Monoclinic Li4CoO3 from first principles

The starting structure is Materials Project mp-755593.

VASP relaxed the atoms and the lattice in PBE+U, with PBE PAW potentials (Li_sv, O, Co), a 520 eV cutoff, Gaussian smearing of 0.05 eV, U = 3.32 eV on Co d and 5×5×4 k-points along the computed cell's own vectors. r2SCAN was run once at that geometry, with no U, from the same starting spins. The spins are collinear and spin–orbit coupling is left out, so no moment has an orbital part. An atom's moment is the part within a sphere round it, so the atoms' moments needn't add up to the cell's. In a test, such moments on V to Ni lay typically 0.2 to 0.4 μB from measured ordered moments. In a test, a search of spin orders like the one below ended with antiparallel spins for three in four known antiferromagnets, and with parallel ones for seven in eight ferromagnets.

Computing times, on virtual CPUs of a shared server
Method | k-points | Work | Runs | Total CPU time
PBE+U (VASP) | 5×5×4 | 1 cell of 16 atoms, relaxed | 5 | 51 min
r2SCAN (VASP) | 5×5×4 | 1 cell of 16 atoms, fixed geometry | 1 | 44 min
A total includes any relaxation, mostly from another method's geometry, and further runs for band edges, spin states, other properties or references, whose cells and meshes can differ.

The PBE+U formation energy is against the pure elements, each relaxed by the same method but with no U on Co. It includes the fitted corrections of Wang et al. (2021) that the Materials Project uses: −0.687 eV for each O and −1.638 eV for each Co. In a test on known compounds, such values lay typically 0.05 eV per atom from measured enthalpies, and over 0.18 in one case of ten. It doesn't show whether the crystal is stable against other compounds.

The crystal is monoclinic, Cc (No. 9), with a = 9.962 Å, b = 5.071 Å, c = 6.892 Å, β = 111.5°. These and the sites are of the conventional cell, and the computed one has 16 atoms.

Element | Site | Position | Spin moment in PBE+U (μB) | Spin moment in r2SCAN (μB)
Li | 4a | 0.0238, 0.2138, 0.4101 | 0.00 | 0.00
Li | 4a | 0.4570, 0.1556, 0.2198 | 0.00 | 0.00
Li | 4a | 0.2118, 0.1452, 0.8166 | 0.00 | 0.00
Li | 4a | 0.1016, 0.3466, 0.1079 | 0.00 | 0.00
O | 4a | 0.3941, 0.0171, 0.4449 | 0.12 | 0.14
O | 4a | 0.1627, 0.5092, 0.3900 | 0.13 | 0.16
O | 4a | 0.0269, 0.0023, 0.1571 | 0.10 | 0.12
Co | 4a | 0.3410, 0.3604, 0.4953 | 2.57 | 2.52

Property | Method and value
Net spin moment of the 16-atom cell | PBE+U gives 6.00 μB, r2SCAN gives 6.00 μB
Formation energy | PBE+U gives −1.882 eV/atom
Volume | PBE+U gives 10.12 Å³ per atom

In PBE+U the state given has parallel spins, and a gap at the computed k-points. Its spins started with sizes of 4 μB on Co. The crystal was first relaxed from a start with parallel spins, and one other pattern of signs was then tried at that geometry. The first state is the one given. The other had antiparallel spins that cancel, and lay within 1 meV per atom of Co of it, above or below. So small a difference leaves the true order open. The relaxation kept the symmetry of the atoms and their starting spins. Any distortions of under 0.02 Å were then averaged out.